Crystal record: CuInSe2 (P63/mmc)

This crystal was built from CuInO2 (P63/mmc) by replacing O by Se.

Method
PBE: plane-wave DFT (our DFT code), gave the structure
PBEsol+U: plane-wave DFT (Quantum ESPRESSO; U = 5.5 eV on Cu 3d with atomic projectors), relaxed for itself
SevenNet-0: machine-learned potential, relaxed for itself

Computing times, on virtual CPUs of a shared Intel Xeon (Granite Rapids) server
Method | k-points | One run
PBE (our DFT code) | 7×7×2 | 53 s on 1 CPU
PBEsol+U (Quantum ESPRESSO) | 7×7×2 | not given
r2SCAN+D4 (our DFT code) | 7×7×2 | 43 s on 1 CPU
SevenNet-0 | n/a | under 1 s on 1 CPU
One run is the wall time to compute the 8-atom cell from scratch, at fixed geometry with those k-points, plus any analysis of its bands, orbitals and charges, which differs between methods.

Structure
The crystal is hexagonal (P63/mmc). Its primitive cell in JSON:
{"lattice_angstrom": [[4.1426, 0.0, 0.0], [-2.0713, 3.5876, 0.0], [0.0, 0.0, 14.8451]], "species": ["Se", "Se", "Se", "Se", "Cu", "Cu", "In", "In"], "fractional": [[0.3333, 0.6667, 0.0976], [0.6667, 0.3333, 0.5976], [0.3333, 0.6667, 0.4024], [0.6667, 0.3333, 0.9024], [0.6667, 0.3333, 0.75], [0.3333, 0.6667, 0.25], [0.0, 0.0, 0.0], [0.0, 0.0, 0.5]]}

Properties
Method | Band gap (eV) | Formation energy (eV/atom) | Volume per atom (Å³) | Bulk modulus (GPa)
PBE | 0.00 | −0.277 | 27.58 | 45
PBEsol+U | 0.26 | n/a | 26.24 | n/a
SevenNet-0 | n/a | −0.257 | 27.21 | n/a

It has no band gap in PBE. r2SCAN+D4 in our DFT code disagrees on the band gap, giving 0.64 eV.

Experiment
A sample of this composition has been made, with a cell that fits I-42d (quoted by Mobarak et al., 2020).

Stability
At 0 K, PBE finds no imaginary vibration at the zone centre, though local-orbital PBEsol+U in the program SIESTA finds almost no stiffness against one strain.